Relaxed structures: ScTiN2

In ScTiN2, one Sc atom in 8 was replaced by Al or Pb. All runs used one cell of 32 atoms, in which the atoms and the lattice relaxed.

Al substituting for Sc in ScTiN2 (P4/mmm), 1 in 8, relaxed in r2SCAN (VASP):
{"group": "I4/mmm", "cell": {"a": 8.685, "c": 8.672}, "sites": [["Al", "2a", 0, 0, 0], ["N", "4d", 0, 0.5, 0.25], ["N", "4e", 0, 0, 0.2396], ["N", "8f", 0.25, 0.25, 0.25], ["N", "8i", 0, 0.2396, 0], ["N", "8j", 0, 0.2499, 0.5], ["Sc", "2b", 0, 0, 0.5], ["Sc", "4c", 0, 0.5, 0], ["Sc", "8h", 0.2481, 0.2481, 0], ["Ti", "16n", 0, 0.2499, 0.2511]]}

Al substituting for Sc in ScTiN2 (P4/mmm), 1 in 8, relaxed in PBEsol (VASP):
{"group": "I4/mmm", "cell": {"a": 8.619, "c": 8.603}, "sites": [["Al", "2a", 0, 0, 0], ["N", "4d", 0, 0.5, 0.25], ["N", "4e", 0, 0, 0.2403], ["N", "8f", 0.25, 0.25, 0.25], ["N", "8i", 0, 0.2404, 0], ["N", "8j", 0, 0.2499, 0.5], ["Sc", "2b", 0, 0, 0.5], ["Sc", "4c", 0, 0.5, 0], ["Sc", "8h", 0.2482, 0.2482, 0], ["Ti", "16n", 0, 0.2502, 0.2513]]}

Pb substituting for Sc in ScTiN2 (P4/mmm), 1 in 8, relaxed in r2SCAN (VASP):
{"group": "I4/mmm", "cell": {"a": 8.819, "c": 8.774}, "sites": [["N", "4d", 0, 0.5, 0.25], ["N", "4e", 0, 0, 0.2557], ["N", "8f", 0.25, 0.25, 0.25], ["N", "8i", 0, 0.2571, 0], ["N", "8j", 0, 0.25, 0.5], ["Pb", "2a", 0, 0, 0], ["Sc", "2b", 0, 0, 0.5], ["Sc", "4c", 0, 0.5, 0], ["Sc", "8h", 0.2495, 0.2495, 0], ["Ti", "16n", 0, 0.2584, 0.2563]]}

Pb substituting for Sc in ScTiN2 (P4/mmm), 1 in 8, relaxed in PBEsol (VASP):
{"group": "I4/mmm", "cell": {"a": 8.745, "c": 8.706}, "sites": [["N", "4d", 0, 0.5, 0.25], ["N", "4e", 0, 0, 0.256], ["N", "8f", 0.25, 0.25, 0.25], ["N", "8i", 0, 0.2574, 0], ["N", "8j", 0, 0.2499, 0.5], ["Pb", "2a", 0, 0, 0], ["Sc", "2b", 0, 0, 0.5], ["Sc", "4c", 0, 0.5, 0], ["Sc", "8h", 0.2496, 0.2496, 0], ["Ti", "16n", 0, 0.258, 0.2564]]}
